Crystal record: LaSc6AlN8 (C2/m)

LaSc6AlN8 was derived from YSc6InN8 (C2/m; itself made from YSc3N4 by substitution) by replacing Y by La, then replacing In by Al.

The geometry is from r2SCAN (VASP, 520 eV cutoff) under symmetry constraints. Single-point runs followed with the hybrid HSE06 (VASP). Values from PBEsol (VASP) follow a separate relaxation.

Computing times, on virtual CPUs of a shared Intel Xeon server
Method | k-points | One run
r2SCAN (VASP) | 6×6×3 | 3.3 min on 8 CPUs
PBEsol (VASP) | 6×6×3 | 3.4 min on 4 CPUs
HSE06 (VASP) | 3×3×2 | 6.6 min on 16 CPUs
One run is the wall time to compute the 16-atom cell from scratch, at fixed geometry with those k-points, plus any analysis of its bands, orbitals and charges, which differs between methods.

A machine-learned potential finds that this structure, once disturbed, distorts and gains at least 8 meV per atom.

The crystal is monoclinic (C2/m). Its primitive cell in POSCAR format:
LaSc6AlN8
1.0
-2.3181 -5.1244 0.0364
2.3181 -5.1244 0.0364
0 4.0062 8.0996
N Sc La Al
8 6 1 1
Direct
0.5 0.5 0
0.752 0.752 0.8772
0.0017 0.0017 0.781
0.2665 0.2665 0.6371
0.5 0.5 0.5
0.7335 0.7335 0.3629
0.9983 0.9983 0.219
0.248 0.248 0.1228
0.2546 0.2546 0.8833
0.5013 0.5013 0.7636
0.7565 0.7565 0.6381
0.2435 0.2435 0.3619
0.4987 0.4987 0.2364
0.7454 0.7454 0.1167
0 0 0.5
0 0 0

La has 6 N at 2.32 to 2.53 Å; Sc has 6 N at 2.14 to 2.39 Å; Al has 6 N at 1.99 to 2.32 Å.

At 0 K, the machine-learned potential PET-OMAD-S finds it unstable, with imaginary vibration at the zone centre (down to 240i cm⁻¹).

Property | r2SCAN | HSE06 | PBEsol
Band gap (eV) | 0.00 | 0.43 | 0.00
Formation energy (eV/atom) | −1.868 | n/a | −1.755
Volume per atom (Å³) | 12.07 | n/a | 11.77

It has no band gap in r2SCAN.